Relaxed structures: Ta2NbAu

In Ta2NbAu, a fraction x of the Ta atoms was replaced by Hf. Every composition used one cell of 8 atoms with 4 of these sites, and the atoms and the lattice relaxed.

Ta2NbAu (P4/mmm), relaxed in MS1 (VASP):
{"group": "P4/mmm", "cell": {"a": 3.366, "c": 6.149}, "sites": [["Au", "1d", 0.5, 0.5, 0.5], ["Nb", "1c", 0.5, 0.5, 0], ["Ta", "2g", 0, 0, 0.2424]]}

HfTa3Nb2Au2 (I4mm), relaxed in PBEsol (our DFT code):
{"group": "I4mm", "cell": {"a": 4.77, "c": 12.494}, "sites": [["Au", "4b", 0, 0.5, 0.2506], ["Hf", "2a", 0, 0, 0.1257], ["Nb", "4b", 0, 0.5, 0.4971], ["Ta", "2a", 0, 0, 0.3842], ["Ta", "2a", 0, 0, 0.6179], ["Ta", "2a", 0, 0, 0.8768]]}

HfTa3Nb2Au2 (I4mm), relaxed in MS1 (VASP):
{"group": "I4mm", "cell": {"a": 4.778, "c": 12.472}, "sites": [["Au", "4b", 0, 0.5, 0.2505], ["Hf", "2a", 0, 0, 0.1266], ["Nb", "4b", 0, 0.5, 0.497], ["Ta", "2a", 0, 0, 0.384], ["Ta", "2a", 0, 0, 0.6181], ["Ta", "2a", 0, 0, 0.8763]]}

HfTaNbAu (I4/mmm), relaxed in PBEsol (our DFT code):
{"group": "I4/mmm", "cell": {"a": 4.783, "c": 12.665}, "sites": [["Au", "4c", 0, 0.5, 0], ["Hf", "4e", 0, 0, 0.3715], ["Nb", "4d", 0, 0.5, 0.25], ["Ta", "4e", 0, 0, 0.1295]]}

HfTaNbAu (I4/mmm), relaxed in MS1 (VASP):
{"group": "I4/mmm", "cell": {"a": 4.791, "c": 12.648}, "sites": [["Au", "4c", 0, 0.5, 0], ["Hf", "4e", 0, 0, 0.3721], ["Nb", "4d", 0, 0.5, 0.25], ["Ta", "4e", 0, 0, 0.1291]]}

HfTaNbAu (I4/mmm), relaxed in HSE06 (our DFT code):
{"group": "I4/mmm", "cell": {"a": 4.793, "c": 12.944}, "sites": [["Au", "4c", 0, 0.5, 0], ["Hf", "4e", 0, 0, 0.3711], ["Nb", "4d", 0, 0.5, 0.25], ["Ta", "4e", 0, 0, 0.1308]]}

Hf3TaNb2Au2 (I4mm), relaxed in PBEsol (our DFT code):
{"group": "I4mm", "cell": {"a": 4.795, "c": 12.909}, "sites": [["Au", "4b", 0, 0.5, 0.2508], ["Hf", "2a", 0, 0, 0.1205], ["Hf", "2a", 0, 0, 0.3769], ["Hf", "2a", 0, 0, 0.6253], ["Nb", "4b", 0, 0.5, 0.4965], ["Ta", "2a", 0, 0, 0.8829]]}

Hf3TaNb2Au2 (I4mm), relaxed in MS1 (VASP):
{"group": "I4mm", "cell": {"a": 4.806, "c": 12.887}, "sites": [["Au", "4b", 0, 0.5, 0.2505], ["Hf", "2a", 0, 0, 0.121], ["Hf", "2a", 0, 0, 0.3763], ["Hf", "2a", 0, 0, 0.6262], ["Nb", "4b", 0, 0.5, 0.4963], ["Ta", "2a", 0, 0, 0.8828]]}

Hf2NbAu (P4/mmm), relaxed in PBEsol (our DFT code):
{"group": "P4/mmm", "cell": {"a": 3.393, "c": 6.594}, "sites": [["Au", "1d", 0.5, 0.5, 0.5], ["Hf", "2g", 0, 0, 0.2444], ["Nb", "1c", 0.5, 0.5, 0]]}

Hf2NbAu (P4/mmm), relaxed in MS1 (VASP):
{"group": "P4/mmm", "cell": {"a": 3.403, "c": 6.573}, "sites": [["Au", "1d", 0.5, 0.5, 0.5], ["Hf", "2g", 0, 0, 0.2455], ["Nb", "1c", 0.5, 0.5, 0]]}
